Relaxed structures from a DFT study of Hf on In's site in InAs (F-43m)

They can include metastable forms and reference structures, such as a clean host or a free molecule. Learned potentials proposed many of the starting structures, and made any amorphous part.

A periodic cell (As27HfIn26, charge +1), relaxed in r2SCAN+rVV10:
54
Lattice="9.1235 0 -9.1235 0 9.1235 -9.1235 9.1235 9.1235 0" pbc="T T T"
As 10.567 10.59 -16.809
As 13.675 13.676 -16.723
As 16.721 16.737 -16.72
In 9.144 6.077 -15.176
In 12.165 9.139 -15.203
As 10.651 7.614 -13.679
As 7.609 10.644 -13.674
As 13.686 10.669 -13.684
As 10.654 13.668 -13.701
As 16.722 13.678 -13.673
As 13.684 16.732 -13.684
In 6.086 6.094 -12.156
In 9.127 9.123 -12.155
In 15.206 9.13 -12.166
In 12.156 12.165 -12.147
As 10.64 4.577 -10.644
As 7.601 7.606 -10.644
As 13.68 7.611 -10.649
As 4.574 10.646 -10.634
As 10.64 10.641 -10.639
As 16.789 10.606 -10.575
As 7.612 13.683 -10.638
As 13.691 13.679 -10.644
As 10.654 16.736 -10.646
In 6.08 3.051 -9.096
In 3.065 6.077 -9.094
In 9.122 6.097 -9.124
In 6.092 9.125 -9.118
In 12.156 9.12 -9.124
In 9.125 12.159 -9.119
Hf 9.114 18.158 -9.133
As 7.603 4.575 -7.605
As 4.568 7.615 -7.594
As 10.642 7.602 -7.604
As 7.605 10.642 -7.603
As 13.668 10.643 -7.61
As 10.635 13.685 -7.606
In 6.065 0.044 -6.065
In 9.101 3.047 -6.087
In 3.038 3.053 -6.081
In 6.078 6.085 -6.072
In 12.164 6.095 -6.086
In 9.121 9.12 -6.089
In 6.096 12.169 -6.091
As 4.563 4.554 -4.562
As 7.603 7.606 -4.562
As 10.635 10.642 -4.575
In 3.06 0.046 -3.055
In 9.119 6.063 -3.065
In 0.026 3.051 -3.04
In 6.088 3.051 -3.035
In 3.052 6.083 -3.048
In 3.037 3.053 -0.022
In 6.063 6.074 -0.02

A periodic cell (As27HfIn26, charge -1, atomic moments summing to 1.2 μB), relaxed in r2SCAN+rVV10:
54
Lattice="9.1235 0 -9.1235 0 9.1235 -9.1235 9.1235 9.1235 0" pbc="T T T"
As 16.794 16.745 -16.81
As 10.639 10.644 -16.719
As 13.674 13.685 -16.708
In 9.126 12.183 -15.172
In 12.175 15.217 -15.188
In 15.239 18.202 -15.241
As 10.637 7.597 -13.689
As 7.594 10.637 -13.696
As 13.682 10.643 -13.688
As 10.657 13.7 -13.674
As 16.716 13.696 -13.694
As 13.685 16.76 -13.682
In 12.169 6.094 -12.16
In 9.121 9.13 -12.167
In 12.165 12.161 -12.168
In 15.195 15.215 -12.18
In 9.129 15.208 -12.141
In 12.126 18.202 -12.127
As 4.553 10.636 -10.654
As 16.738 10.64 -10.652
As 13.693 13.684 -10.657
As 10.648 4.558 -10.644
As 7.603 7.597 -10.647
As 13.69 7.599 -10.631
As 10.643 10.64 -10.642
As 7.596 13.676 -10.647
As 10.566 16.761 -10.55
Hf 9.118 0.071 -9.116
In 9.125 6.082 -9.12
In 6.08 9.127 -9.126
In 12.167 9.13 -9.117
In 3.061 12.168 -9.123
In 9.122 12.168 -9.122
In 15.194 12.166 -9.125
In 6.083 15.185 -9.112
In 12.154 15.194 -9.14
As 7.602 4.554 -7.601
As 4.558 7.591 -7.615
As 10.645 7.6 -7.599
As 7.603 10.637 -7.604
As 13.694 10.642 -7.594
As 10.649 13.678 -7.6
In 3.047 3.039 -6.076
In 6.088 6.092 -6.081
In 3.054 9.114 -6.077
In 9.128 9.131 -6.075
In 6.079 12.159 -6.081
In 9.122 15.206 -6.1
As 4.564 4.564 -4.561
As 7.613 7.599 -4.556
As 10.654 10.641 -4.551
In 0.006 3.06 -3.067
In 6.071 9.118 -3.053
In 6.08 3.034 -3.045

A periodic cell (As27HfIn26, atomic moments summing to 0.6 μB), relaxed in r2SCAN+rVV10:
54
Lattice="9.1235 0 -9.1235 0 9.1235 -9.1235 9.1235 9.1235 0" pbc="T T T"
In 15.197 15.206 -18.232
As 10.603 10.606 -16.746
As 13.668 13.675 -16.721
As 16.745 16.735 -16.734
In 9.131 6.086 -15.181
In 12.182 9.142 -15.188
As 10.65 7.615 -13.675
As 7.599 10.646 -13.677
As 13.693 10.678 -13.677
As 10.656 13.674 -13.694
As 16.726 13.68 -13.67
As 13.687 16.737 -13.683
In 6.084 6.093 -12.16
In 12.175 6.096 -12.162
In 3.051 9.13 -12.158
In 9.124 9.132 -12.158
In 15.204 9.136 -12.165
In 9.138 15.201 -12.173
In 12.166 12.177 -12.144
As 10.656 4.573 -10.637
As 7.605 7.606 -10.641
As 13.684 7.613 -10.637
As 10.641 10.649 -10.635
As 16.771 10.621 -10.618
As 4.576 10.655 -10.648
As 7.613 13.704 -10.635
As 13.705 13.68 -10.636
As 10.641 16.736 -10.622
In 6.088 3.035 -9.11
In 3.063 6.088 -9.116
In 9.124 6.088 -9.121
In 6.086 9.131 -9.124
In 12.165 9.132 -9.114
In 3.038 12.156 -9.121
In 9.127 12.18 -9.117
Hf 9.121 18.212 -9.123
As 7.6 4.57 -7.599
As 4.576 7.612 -7.59
As 10.644 7.605 -7.601
As 7.609 10.648 -7.604
As 13.675 10.653 -7.589
As 10.641 13.705 -7.601
In 6.082 0.005 -6.079
In 9.107 3.046 -6.076
In 3.035 3.064 -6.076
In 6.089 6.093 -6.068
In 12.168 6.092 -6.08
In 9.129 9.13 -6.08
In 6.092 12.179 -6.089
As 4.565 4.567 -4.556
As 7.612 7.611 -4.555
As 10.651 10.646 -4.561
In 0.028 3.053 -3.038
In 6.097 3.062 -3.033

A periodic cell (As64HfIn63, charge +1), relaxed in r2SCAN+rVV10:
128
Lattice="-12.1647 0 12.1647 0 12.1647 12.1647 -12.1647 12.1647 0" pbc="T T T"
In -3.05 3.052 0.021
In -6.079 6.081 0.008
In -9.106 9.112 0.019
In -6.085 3.048 3.046
In -0.019 3.051 3.048
In -9.121 6.084 3.045
In -3.046 6.089 3.047
In -6.079 9.123 3.047
In -3.054 0.02 3.053
In -12.147 9.111 3.06
In -9.111 12.152 3.054
As -4.563 4.565 4.563
As -7.603 7.605 4.562
As -10.645 10.65 4.569
As -13.683 13.685 4.568
In -6.082 0.008 6.083
In -9.119 3.047 6.08
In -3.045 3.047 6.085
In -12.158 6.081 6.086
In -6.082 6.087 6.083
In -0.006 6.08 6.079
In -15.204 9.128 6.088
In -9.119 9.123 6.084
In -3.044 9.122 6.081
In -12.163 12.168 6.094
In -6.081 12.16 6.084
In -9.126 15.206 6.086
As -7.601 4.564 7.602
As -10.643 7.606 7.603
As -4.56 7.605 7.604
As -13.685 10.646 7.606
As -7.603 10.646 7.604
As -16.725 13.687 7.603
As -10.642 13.689 7.606
As -13.685 16.727 7.603
In -9.11 0.02 9.113
In -6.079 3.048 9.12
In -12.144 3.052 9.115
In -15.203 6.087 9.127
In -9.118 6.089 9.118
In -3.042 6.083 9.121
In -18.242 9.128 9.126
In -12.162 9.127 9.125
In -6.084 9.122 9.119
In -0.012 9.108 9.107
In -3.051 12.147 9.112
In -15.204 12.17 9.125
In -9.124 12.165 9.124
In -12.166 15.208 9.125
In -6.084 15.205 9.126
In -9.122 18.243 9.125
As -10.645 4.573 10.645
As -13.685 7.608 10.644
As -7.603 7.605 10.644
As -16.724 10.646 10.644
As -10.643 10.646 10.644
As -4.568 10.648 10.646
As -19.76 13.685 10.647
As -13.684 13.688 10.645
As -7.604 13.689 10.643
As -16.724 16.727 10.643
As -10.641 16.727 10.643
As -13.68 19.763 10.646
In -9.115 3.053 12.145
In -3.055 9.111 12.146
In -12.165 6.096 12.165
In -6.084 6.082 12.158
In -15.205 9.127 12.168
In -9.124 9.127 12.163
In -18.235 12.168 12.167
In -12.164 12.166 12.165
In -6.094 12.166 12.164
In -15.204 15.208 12.164
In -9.124 15.207 12.167
In -12.163 18.239 12.166
Hf -12.166 24.32 12.164
As -13.684 4.572 13.684
As -16.726 7.606 13.686
As -10.643 7.608 13.685
As -19.759 10.65 13.685
As -13.685 10.646 13.686
As -7.605 10.645 13.686
As -22.841 13.651 13.652
As -16.722 13.689 13.687
As -10.643 13.687 13.685
As -4.57 13.684 13.684
As -19.77 16.724 13.685
As -13.685 16.727 13.687
As -7.604 16.727 13.687
As -16.726 19.768 13.687
As -10.646 19.765 13.683
As -13.659 22.833 13.661
In -9.127 6.086 15.201
In -12.166 9.127 15.206
In -6.086 9.127 15.203
In -15.204 12.166 15.206
In -9.124 12.169 15.205
In -18.243 15.206 15.204
In -12.162 15.207 15.206
In -15.204 18.244 15.205
As -13.685 7.605 16.726
As -16.724 10.646 16.727
As -10.642 10.645 16.724
As -19.766 13.69 16.727
As -13.685 13.688 16.725
As -7.603 13.687 16.726
As -22.808 16.723 16.722
As -16.727 16.727 16.728
As -10.642 16.727 16.727
As -19.768 19.765 16.723
As -13.689 19.768 16.729
As -16.725 22.808 16.725
In -9.123 9.127 18.241
In -12.165 12.165 18.236
In -15.203 15.206 18.244
In -18.246 18.249 18.247
As -13.68 10.646 19.762
As -16.723 13.688 19.77
As -10.646 13.683 19.761
As -19.765 16.726 19.765
As -13.686 16.723 19.772
As -22.802 19.765 19.764
As -16.725 19.767 19.77
As -19.768 22.808 19.769
As -13.654 13.654 22.84
As -16.722 16.723 22.809
As -19.766 19.768 22.807
As -22.834 22.833 22.835

A periodic cell (As27HfIn26, charge +1), relaxed in HSE06:
54
Lattice="9.1235 0 -9.1235 0 9.1235 -9.1235 9.1235 9.1235 0" pbc="T T T"
As 10.596 10.614 -16.779
As 13.675 13.675 -16.718
As 16.707 16.72 -16.706
As 10.646 7.613 -13.677
As 7.608 10.645 -13.672
As 13.685 10.668 -13.685
As 10.656 13.672 -13.698
As 16.717 13.679 -13.673
As 13.684 16.723 -13.684
In 6.087 6.094 -12.155
In 9.125 9.125 -12.153
In 12.157 12.164 -12.15
As 10.667 16.719 -10.659
As 10.644 4.579 -10.645
As 7.603 7.607 -10.641
As 13.679 7.61 -10.645
As 4.576 10.647 -10.639
As 10.642 10.644 -10.64
As 16.763 10.628 -10.602
As 7.611 13.681 -10.639
As 13.693 13.678 -10.649
In 6.072 3.058 -9.09
In 3.072 6.065 -9.093
In 9.123 6.096 -9.124
In 6.092 9.126 -9.12
In 12.155 9.123 -9.123
In 9.125 12.158 -9.12
Hf 9.114 18.171 -9.133
As 7.603 4.578 -7.603
As 4.571 7.612 -7.597
As 10.642 7.604 -7.604
As 7.605 10.643 -7.602
As 13.669 10.644 -7.606
As 10.638 13.683 -7.605
In 6.059 0.042 -6.058
In 3.04 3.053 -6.08
In 9.096 3.054 -6.077
In 6.078 6.087 -6.071
In 12.161 6.094 -6.088
In 3.052 9.124 -6.071
In 9.123 9.122 -6.09
In 6.094 12.167 -6.091
In 0.023 6.065 -6.048
As 4.562 4.56 -4.561
As 7.605 7.608 -4.565
As 10.638 10.644 -4.574
In 3.066 0.043 -3.062
In 9.11 6.058 -3.071
In 6.072 9.121 -3.054
In 0.029 3.057 -3.048
In 6.086 3.053 -3.04
In 3.05 6.087 -3.048
In 3.048 3.056 -0.029
In 6.055 6.062 -0.021

A periodic cell (As27HfIn26, net moment 1 μB), relaxed in HSE06:
54
Lattice="9.1235 0 -9.1235 0 9.1235 -9.1235 9.1235 9.1235 0" pbc="T T T"
In 15.196 15.201 -18.237
As 10.623 10.622 -16.736
As 13.675 13.679 -16.72
As 16.731 16.728 -16.736
In 9.135 6.089 -15.193
In 6.084 9.123 -15.202
In 12.18 9.139 -15.191
As 10.651 7.614 -13.675
As 7.602 10.649 -13.68
As 13.69 10.668 -13.678
As 10.648 13.685 -13.681
As 16.732 13.689 -13.68
As 13.688 16.733 -13.682
In 6.087 6.09 -12.16
In 12.171 6.094 -12.155
In 3.048 9.123 -12.16
In 9.126 9.135 -12.159
In 15.203 9.136 -12.166
In 9.131 15.209 -12.161
In 12.166 12.175 -12.148
As 10.65 4.568 -10.636
As 7.606 7.609 -10.641
As 13.687 7.614 -10.638
As 16.754 10.632 -10.629
As 4.569 10.651 -10.645
As 10.645 10.651 -10.636
As 7.608 13.694 -10.639
As 13.7 13.683 -10.636
As 10.652 16.734 -10.62
In 6.088 3.038 -9.114
In 3.059 6.082 -9.115
In 9.126 6.089 -9.119
In 6.087 9.134 -9.121
In 12.167 9.134 -9.114
In 3.042 12.159 -9.12
In 9.128 12.177 -9.117
Hf 9.121 18.223 -9.122
As 7.605 4.566 -7.6
As 4.572 7.613 -7.594
As 10.644 7.608 -7.598
As 7.609 10.651 -7.601
As 13.683 10.652 -7.593
As 10.647 13.694 -7.596
In 9.116 3.048 -6.074
In 3.043 3.055 -6.074
In 6.09 6.093 -6.075
In 12.166 6.089 -6.077
In 9.128 9.133 -6.077
In 6.092 12.175 -6.084
As 4.566 4.573 -4.556
As 7.609 7.61 -4.556
As 10.65 10.649 -4.558
In 0.019 3.053 -3.041
In 6.089 3.054 -3.036

A periodic cell (As27HfIn26, charge +1), relaxed in DD-RSH-CAM:
54
Lattice="9.1235 0 -9.1235 0 9.1235 -9.1235 9.1235 9.1235 0" pbc="T T T"
As 10.592 10.611 -16.783
As 13.674 13.675 -16.718
As 16.706 16.721 -16.705
In 12.174 9.128 -15.196
As 10.647 7.614 -13.678
As 7.609 10.646 -13.672
As 13.686 10.67 -13.685
As 10.656 13.671 -13.699
As 16.717 13.679 -13.673
As 13.684 16.723 -13.684
In 6.087 6.094 -12.156
In 9.126 9.124 -12.153
In 12.157 12.164 -12.15
As 10.668 16.719 -10.66
As 10.644 4.579 -10.645
As 7.603 7.607 -10.641
As 13.68 7.611 -10.646
As 4.577 10.648 -10.638
As 10.641 10.644 -10.64
As 16.766 10.627 -10.598
As 7.612 13.682 -10.639
As 13.694 13.678 -10.649
In 6.073 3.057 -9.091
In 3.072 6.066 -9.093
In 9.123 6.095 -9.124
In 6.092 9.126 -9.119
In 12.154 9.122 -9.124
In 9.125 12.157 -9.12
Hf 9.113 18.164 -9.133
As 7.603 4.578 -7.602
As 4.571 7.613 -7.596
As 10.642 7.603 -7.604
As 7.605 10.643 -7.602
As 13.669 10.645 -7.607
As 10.637 13.683 -7.605
In 6.059 0.043 -6.057
In 3.039 3.053 -6.08
In 9.098 3.053 -6.079
In 6.078 6.087 -6.071
In 12.161 6.093 -6.088
In 9.122 9.121 -6.09
In 6.095 12.167 -6.091
In 0.022 6.066 -6.048
As 4.562 4.559 -4.561
As 7.604 7.609 -4.564
As 10.637 10.644 -4.574
In 3.066 0.043 -3.062
In 9.111 6.058 -3.071
In 6.073 9.124 -3.052
In 0.028 3.056 -3.047
In 6.086 3.053 -3.039
In 3.051 6.087 -3.048
In 3.046 3.055 -0.028
In 6.055 6.062 -0.021

A periodic cell (As27HfIn26, net moment 1 μB), relaxed in DD-RSH-CAM:
54
Lattice="9.1235 0 -9.1235 0 9.1235 -9.1235 9.1235 9.1235 0" pbc="T T T"
In 15.197 15.201 -18.237
As 10.619 10.618 -16.739
As 13.674 13.678 -16.721
As 16.733 16.73 -16.738
In 9.134 6.089 -15.193
In 6.085 9.123 -15.203
In 12.18 9.14 -15.191
As 10.652 7.614 -13.676
As 7.603 10.649 -13.68
As 13.69 10.669 -13.678
As 10.648 13.684 -13.682
As 16.732 13.688 -13.68
As 13.688 16.734 -13.682
In 6.087 6.09 -12.16
In 12.171 6.094 -12.155
In 3.047 9.124 -12.159
In 9.126 9.134 -12.159
In 15.203 9.137 -12.166
In 9.133 15.209 -12.161
In 12.166 12.176 -12.147
As 10.651 4.569 -10.635
As 7.606 7.608 -10.641
As 13.688 7.615 -10.637
As 16.758 10.629 -10.627
As 4.569 10.651 -10.645
As 10.645 10.651 -10.636
As 7.609 13.695 -10.639
As 13.701 13.683 -10.635
As 10.651 16.736 -10.618
In 6.089 3.037 -9.115
In 3.059 6.082 -9.115
In 9.126 6.089 -9.119
In 6.086 9.134 -9.121
In 12.167 9.134 -9.114
In 3.04 12.158 -9.119
In 9.128 12.178 -9.117
Hf 9.12 18.221 -9.122
As 7.605 4.567 -7.6
As 4.571 7.614 -7.594
As 10.644 7.608 -7.598
As 7.609 10.651 -7.601
As 13.683 10.652 -7.592
As 10.646 13.695 -7.597
In 9.116 3.047 -6.075
In 3.043 3.056 -6.074
In 6.09 6.093 -6.075
In 12.166 6.09 -6.077
In 9.127 9.133 -6.077
In 6.092 12.176 -6.085
As 4.566 4.573 -4.556
As 7.609 7.611 -4.555
As 10.649 10.649 -4.558
In 0.02 3.052 -3.04
In 6.09 3.055 -3.036
